Monoclinic InLi2H3F6 from first principles

This crystal was modelled from NaLi2H3F6 (C2/m; itself made from LiF2H by substitution) by replacing Na by In.

PBEsol: plane-wave DFT, gave the structure
HSEsol: hybrid DFT, at the PBEsol geometry
PET-MAD-S 1.6: machine-learned potential, relaxed for itself

Computing times, on virtual CPUs of a shared Intel Xeon (Granite Rapids) server
Method | k-points | One run
PBEsol | 5×5×6 | 43 s on 1 CPU
r2SCAN+D4 | 5×5×6 | 36 s on 1 CPU
HSEsol | 3×3×3 | 53 s on 1 CPU
PET-MAD-S 1.6 | n/a | under 1 s on 1 CPU
One run is the wall time to compute the 12-atom cell from scratch, at fixed geometry with those k-points, plus any analysis of its bands, orbitals and charges, which differs between methods.

A machine-learned potential finds that this structure, once disturbed, distorts and gains at least 17 meV per atom. The HSEsol k-mesh misses a band edge, which was reached by a step of 0.45 eV along the PBEsol bands.

Property | Method and value
Band gap (eV) | PBEsol gives 3.21, HSEsol gives 4.16
Formation energy (eV/atom) | PBEsol gives −2.078, PET-MAD-S 1.6 gives −2.161
Volume per atom (Å³) | PBEsol gives 11.06, PET-MAD-S 1.6 gives 10.98
Harmonic-mean electron mass (m_e) | PBEsol gives 0.684
Harmonic-mean hole mass (m_e) | PBEsol gives 2.57
Highest TO phonon at Γ (cm⁻¹) | PBEsol gives 1632, PET-MAD-S 1.6 gives 1572

In PBEsol the gap is indirect; the valence edge is mainly In s and F p; the conduction edge is mainly In p.

At 0 K, PBEsol finds it unstable against strain.

data_InLi2H3F6
_symmetry_space_group_name_H-M 'C2/m'
_symmetry_Int_Tables_number 12
_cell_length_a 5.796
_cell_length_b 10.11
_cell_length_c 4.842
_cell_angle_alpha 90
_cell_angle_beta 110.69
_cell_angle_gamma 90
loop_
_atom_site_label
_atom_site_fract_x
_atom_site_fract_y
_atom_site_fract_z
H1 0 0.2118 0.5
H2 0 0.5 0.5
Li1 0 0.3334 0
F1 0.3854 0.2882 0.2534
F2 0.4983 0 0.2624
In1 0 0 0

Li has 6 F at 2.01 to 2.18 Å; In has 6 F at 2.67 to 2.71 Å.